Relaxed structures: LiAsSe2

Films of LiAsSe2 with (010) faces were cut to different thicknesses. Each has the bulk's composition, and bare surfaces. The in-plane lattice was held at the bulk's, and all atoms relaxed.

LiAsSe2 (Cc), relaxed in PBEsol (GPAW):
{"group": "Cc", "cell": {"a": 12.229, "b": 5.384, "c": 5.476, "beta": 113.37}, "sites": [["As", "4a", 0.2164, 0.236, 0.1694], ["Li", "4a", 0.4995, 0.243, 0.9983], ["Se", "4a", 0.008, 0.2442, 0.0106], ["Se", "4a", 0.2575, 0.2421, 0.7564]]}

The (010) surface of LiAsSe2 (Cc), 5.4 Å film, relaxed in PBEsol (GPAW):
16
Lattice="11.2435 -0.0001 0 -0.3045 5.468 0 0 0 15.8456" pbc="T T F"
Se 0.149 0.007 6.417
Se 5.77 0.007 6.417
As 2.46 0.22 6.746
As 8.082 0.22 6.746
Se 2.684 2.727 6.683
Se 8.306 2.727 6.683
Li 5.423 2.769 6.835
Li 11.044 2.769 6.835
Li 5.575 0.035 9.01
Li 11.197 0.035 9.01
As 2.308 2.954 9.099
As 7.93 2.954 9.099
Se 2.532 5.461 9.163
Se 8.154 5.461 9.163
Se -0.004 2.741 9.428
Se 5.618 2.741 9.428

The (010) surface of LiAsSe2 (Cc), 8.1 Å film, relaxed in PBEsol (GPAW):
24
Lattice="11.2435 -0.0001 0 -0.3045 5.468 0 0 0 18.5382" pbc="T T F"
Se 0.086 0.011 6.499
Se 5.708 0.01 6.501
Se 2.71 2.666 6.645
Se 8.332 2.666 6.645
As 2.379 0.302 6.706
As 8.001 0.301 6.707
Li 5.435 2.754 6.706
Li 11.056 2.755 6.706
Li 0.032 0.002 9.272
Li 5.654 0.002 9.266
Se 2.96 0.056 9.269
Se 8.582 0.056 9.269
Se -0.02 2.713 9.269
Se 5.602 2.713 9.27
As 2.333 2.934 9.269
As 7.955 2.933 9.27
As 2.38 0.301 11.832
As 8.001 0.301 11.832
Li 5.434 2.755 11.833
Li 11.057 2.754 11.832
Se 2.71 2.666 11.893
Se 8.332 2.666 11.893
Se 0.086 0.01 12.038
Se 5.708 0.011 12.039

The (010) surface of LiAsSe2 (Cc), 10.8 Å film, relaxed in PBEsol (GPAW):
32
Lattice="11.2435 -0.0001 0 -0.3045 5.468 0 0 0 21.2308" pbc="T T F"
Se 0.118 0.011 6.441
Se 5.739 0.012 6.439
Se 2.664 2.732 6.619
Se 8.286 2.733 6.619
As 2.421 0.242 6.691
As 8.042 0.243 6.692
Li 5.4 2.77 6.717
Li 11.023 2.769 6.718
Se 2.901 0.008 9.124
Se 8.522 0.008 9.124
As 2.31 2.957 9.063
As 7.933 2.957 9.063
Li 0.021 0.009 9.192
Li 5.643 0.008 9.194
Se -0.025 2.718 9.289
Se 5.597 2.717 9.288
Se -0.178 5.452 11.941
Se 5.445 5.451 11.942
Li -0.131 2.742 12.039
Li 5.491 2.742 12.037
Se 2.749 2.742 12.107
Se 8.37 2.742 12.106
As 2.463 0.223 12.167
As 8.085 0.223 12.168
Li 5.552 0.036 14.513
Li 11.175 0.035 14.513
As 2.269 2.976 14.539
As 7.89 2.977 14.539
Se 2.511 5.466 14.612
Se 8.133 5.467 14.612
Se -0.035 2.745 14.79
Se 5.587 2.746 14.791

The (010) surface of LiAsSe2 (Cc), 13.5 Å film, relaxed in PBEsol (GPAW):
40
Lattice="11.2435 -0.0001 0 -0.3045 5.468 0 0 0 23.9234" pbc="T T F"
Se 0.101 0.018 6.473
Se 5.723 0.018 6.475
As 2.4 0.283 6.717
As 8.022 0.283 6.719
Se 2.696 2.702 6.669
Se 8.318 2.702 6.67
Li 5.423 2.767 6.733
Li 11.045 2.768 6.732
Li 0.006 0.007 9.206
Se 2.921 0.043 9.214
Li 5.628 0.006 9.207
Se 8.542 0.042 9.215
As 7.934 2.95 9.191
As 2.312 2.95 9.19
Se -0.029 2.716 9.3
Se 5.593 2.716 9.301
As 2.372 0.275 11.961
As 7.994 0.275 11.962
Li -0.139 2.728 11.961
Se 2.765 2.663 11.962
Li 5.483 2.728 11.962
Se 8.387 2.663 11.962
Se -0.251 5.448 11.961
Se 5.371 5.448 11.963
Se -0.029 2.716 14.622
Se 5.593 2.716 14.623
Li 0.006 0.007 14.716
Se 2.92 0.042 14.709
Li 5.627 0.007 14.718
Se 8.542 0.043 14.71
As 2.312 2.95 14.732
As 7.934 2.95 14.733
As 2.4 0.283 17.205
As 8.022 0.283 17.206
Li 5.423 2.768 17.192
Li 11.045 2.767 17.19
Se 2.696 2.702 17.254
Se 8.318 2.702 17.254
Se 0.101 0.018 17.449
Se 5.723 0.018 17.45
